Relaxed structures: AlAsO4

Films of AlAsO4 with (100) faces were cut to different thicknesses. Each has the bulk's composition, and bare surfaces. Indices refer to the conventional cell of the ordered crystal (P21). The in-plane lattice was held at the bulk's, and all atoms relaxed.

AlAsO4 (P21), relaxed in r2SCAN:
{"group": "P2_1", "cell": {"a": 5.067, "b": 8.56, "c": 5.186, "beta": 119.15}, "sites": [["Al", "2a", 0.0586, 0.4997, 0.3287], ["As", "2a", 0.2681, 0.1264, 0.3236], ["O", "2a", 0.0601, 0.0057, 0.4065], ["O", "2a", 0.1448, 0.3084, 0.2957], ["O", "2a", 0.2399, 0.0691, 0.0027], ["O", "2a", 0.3679, 0.6221, 0.4175]]}

AlAsO4 (P21), relaxed in PBEsol:
{"group": "P2_1", "cell": {"a": 5.106, "b": 8.668, "c": 5.191, "beta": 119.4}, "sites": [["Al", "2a", 0.0685, 0.4999, 0.3304], ["As", "2a", 0.2586, 0.1263, 0.3233], ["O", "2a", 0.0427, 0.0085, 0.3993], ["O", "2a", 0.1427, 0.3085, 0.2958], ["O", "2a", 0.2323, 0.0694, 0.0012], ["O", "2a", 0.3783, 0.6187, 0.4117]]}

AlAsO4 (P21), relaxed in r2SCAN+D4:
{"group": "P2_1", "cell": {"a": 4.986, "b": 8.441, "c": 5.149, "beta": 118.85}, "sites": [["Al", "2a", 0.0446, 0.4993, 0.3269], ["As", "2a", 0.281, 0.1266, 0.3226], ["O", "2a", 0.0748, 0.9998, 0.4054], ["O", "2a", 0.1426, 0.3084, 0.2894], ["O", "2a", 0.2614, 0.0691, 0.0028], ["O", "2a", 0.3516, 0.6282, 0.4154]]}

The (100) surface of AlAsO4 (P21), 8.9 Å film, relaxed in r2SCAN:
24
Lattice="8.5605 0 0 0 5.1859 0 0 0 20.8163" pbc="T T F"
O 0.848 1.32 6.424
As 5.399 1.619 7.027
O 4.972 3.25 7.174
O 6.881 1.398 7.813
O 4.245 0.703 7.884
Al 0.043 0.997 7.908
Al 4.269 4.219 8.462
O 0.072 4.513 8.463
O 2.671 3.74 8.857
O 0.647 1.961 9.26
As 1.102 3.568 9.378
O 5.342 4.037 9.824
O 1.062 4.01 10.992
As 5.383 4.479 11.438
O 4.927 0.9 11.556
O 6.951 4.307 11.96
O 4.352 3.534 12.353
Al 8.55 3.828 12.354
Al 4.323 1.864 12.909
O 8.525 2.158 12.932
O 2.601 1.463 13.003
O 0.691 4.797 13.642
As 1.119 1.242 13.79
O 5.129 1.541 14.392

The (100) surface of AlAsO4 (P21), 8.9 Å film, relaxed in PBEsol:
24
Lattice="8.6684 0 0 0 5.1916 0 0 0 20.8163" pbc="T T F"
O 0.796 1.388 6.358
As 5.473 1.622 7.041
O 5.037 3.266 7.18
O 6.969 1.411 7.834
O 4.314 0.711 7.925
Al 0.036 1.039 7.87
O 0.105 4.541 8.388
Al 4.329 4.221 8.484
O 2.712 3.752 8.847
O 0.662 1.986 9.233
As 1.124 3.604 9.343
O 5.394 3.989 9.855
O 1.06 4.067 10.961
As 5.458 4.451 11.473
O 4.996 0.878 11.583
O 7.046 4.304 11.969
Al 8.664 3.835 12.332
O 4.439 3.515 12.428
Al 4.37 1.825 12.946
O 8.648 2.153 12.891
O 2.635 1.453 12.982
O 0.703 4.789 13.637
As 1.139 1.242 13.775
O 5.13 1.476 14.458

The (100) surface of AlAsO4 (P21), 8.9 Å film, relaxed in r2SCAN+D4:
24
Lattice="8.4414 0 0 0 5.1471 0 0 0 20.8163" pbc="T T F"
O 0.91 1.252 6.514
As 5.318 1.612 7.006
O 4.907 3.248 7.132
O 6.782 1.381 7.82
O 4.142 0.715 7.854
Al 0.046 0.936 7.966
Al 4.205 4.196 8.435
O 0.023 4.416 8.527
O 2.633 3.669 8.864
O 0.632 1.88 9.341
As 1.082 3.491 9.429
O 5.303 4.038 9.778
O 1.083 3.949 11.038
As 5.303 4.496 11.387
O 4.853 0.959 11.475
O 6.854 4.318 11.953
O 4.244 3.57 12.289
Al 8.425 3.791 12.381
Al 4.267 1.903 12.85
O 2.561 1.459 12.997
O 8.363 2.124 12.963
O 0.686 4.739 13.684
As 1.098 1.228 13.81
O 5.13 1.588 14.302

The (100) surface of AlAsO4 (P21), 13.3 Å film, relaxed in r2SCAN:
36
Lattice="8.5605 0 0 0 5.1859 0 0 0 25.265" pbc="T T F"
O 0.785 1.44 6.383
As 5.377 1.403 7.095
O 4.99 3.036 7.319
O 6.869 1.099 7.84
O 4.215 0.487 7.945
Al 0.077 0.927 7.864
O 0.343 4.423 8.264
Al 4.319 4.033 8.595
O 0.618 1.882 9.248
O 2.781 3.526 9.179
As 1.127 3.471 9.39
O 5.468 3.977 9.917
O 0.814 4.011 10.937
As 5.354 4.418 11.53
O 4.924 0.847 11.603
O 4.213 3.494 12.342
O 6.825 4.191 12.262
Al 8.479 3.719 12.399
Al 4.199 1.824 12.866
O 8.494 2.049 12.923
O 2.544 1.353 13.003
As 1.074 1.126 13.735
O 0.644 4.697 13.662
O 5.095 1.533 14.328
O 1.188 1.567 15.348
As 5.407 2.072 15.875
O 4.898 3.662 16.017
O 7.061 2.017 16.086
Al 0.039 1.511 16.67
O 4.623 1.12 17
O 8.495 5.056 17.32
O 2.589 4.444 17.425
Al 4.357 4.616 17.401
O 0.709 2.508 17.946
As 1.097 4.14 18.17
O 5.065 4.103 18.882

The (100) surface of AlAsO4 (P21), 13.3 Å film, relaxed in PBEsol:
36
Lattice="8.6684 0 0 0 5.1916 0 0 0 25.265" pbc="T T F"
O 0.667 1.529 6.236
As 5.444 1.394 7.141
O 5.072 3.041 7.397
Al 0.077 0.972 7.763
O 6.965 1.048 7.846
O 4.28 0.488 8.023
O 0.488 4.477 8.092
Al 4.383 4.034 8.676
O 0.65 1.927 9.141
As 1.149 3.528 9.31
O 2.829 3.554 9.277
O 5.537 3.96 10.002
O 0.671 4.102 10.813
As 5.431 4.425 11.621
O 5.029 0.867 11.677
Al 8.575 3.725 12.336
O 6.904 4.185 12.368
O 4.281 3.519 12.461
O 8.615 2.031 12.804
O 2.57 1.365 12.897
Al 4.241 1.825 12.929
As 1.097 1.125 13.644
O 0.695 4.682 13.588
O 5.005 1.448 14.452
O 1.203 1.589 15.263
As 5.483 2.022 15.955
O 7.163 1.995 15.988
O 4.984 3.622 16.124
Al 0.049 1.515 16.589
O 4.822 1.072 17.173
O 8.614 5.062 17.242
O 2.631 4.501 17.419
Al 4.411 4.577 17.502
O 0.738 2.509 17.868
As 1.11 4.155 18.124
O 5.001 4.021 19.029

The (100) surface of AlAsO4 (P21), 13.3 Å film, relaxed in r2SCAN+D4:
36
Lattice="8.4414 0 0 0 5.1471 0 0 0 25.265" pbc="T T F"
O 0.869 1.391 6.487
As 5.293 1.353 7.123
O 4.931 2.991 7.345
Al 0.101 0.844 7.926
O 6.779 1.027 7.868
O 4.12 0.456 7.98
O 0.347 4.292 8.299
Al 4.271 3.97 8.639
O 0.614 1.77 9.341
O 2.77 3.429 9.283
As 1.112 3.365 9.459
O 5.45 3.954 9.937
O 0.759 3.939 10.983
As 5.268 4.427 11.536
O 4.868 0.904 11.555
O 4.076 3.533 12.308
O 6.686 4.176 12.358
Al 8.323 3.643 12.452
Al 4.102 1.859 12.813
O 2.465 1.326 12.907
O 8.297 1.969 12.957
As 1.047 1.075 13.729
O 0.648 4.598 13.71
O 4.979 1.563 14.282
O 1.23 1.548 15.328
As 5.333 2.137 15.805
O 4.835 3.732 15.924
O 6.991 2.073 15.982
Al 0.051 1.532 16.626
O 4.568 1.21 16.966
Al 4.322 4.658 17.339
O 8.341 5.046 17.285
O 2.558 4.475 17.397
O 0.711 2.511 17.92
As 1.072 4.149 18.142
O 5.09 4.111 18.778
